Crystal record: Bi3SbS2Te4 (Cm)

The starting structure is that of Bi2Te3 (R-3m), with 1/3 of the Te replaced by S and 1/4 of the Bi replaced by Sb in one ordered arrangement.

How was it computed?
We optimised the atoms and lattice with plane-wave LDA in GPAW, keeping the symmetry. For comparison we relaxed it with the machine-learned potential PET-OMat-S.

Computing times, on virtual CPUs of a shared server
Method | k-points | One run
LDA (GPAW) | 6×4×6 | 3 min on 6 CPUs
PET-OMat-S | n/a | under 1 s on 1 CPU
One run is the wall time to compute the 10-atom cell from scratch, at fixed geometry with those k-points, plus any analysis of its bands, orbitals and charges, which differs between methods.

The formation energy's elemental references include the S8 molecule.

Where are the atoms?
data_Bi3SbS2Te4
_symmetry_space_group_name_H-M 'Cm'
_symmetry_Int_Tables_number 8
_cell_length_a 19.417
_cell_length_b 4.195
_cell_length_c 7.254
_cell_angle_alpha 90
_cell_angle_beta 98.2
_cell_angle_gamma 90
loop_
_atom_site_label
_atom_site_fract_x
_atom_site_fract_y
_atom_site_fract_z
S1 0.9941 0 0.0004
S2 0.3272 0 0.0869
Sb1 0.4016 0 0.8196
Te1 0.1813 0 0.3883
Te2 0.6944 0 0.9156
Te3 0.4953 0 0.5023
Te4 0.8159 0 0.6119
Bi1 0.8999 0 0.2757
Bi2 0.5868 0 0.1843
Bi3 0.1033 0 0.715

Sb has 3 S at 2.58 to 2.95 and 3 Te at 2.95 to 3.13 Å.

What is known of its stability?
At 0 K, PET-OMat-S finds no imaginary vibration in a supercell of 80 atoms.

What does the calculation predict?
Method | Formation energy (eV/atom) | Volume per atom (Å³) | Bulk modulus (GPa)
LDA | −0.249 | 29.24 | n/a
PET-OMat-S | −0.231 | 34.99 | 12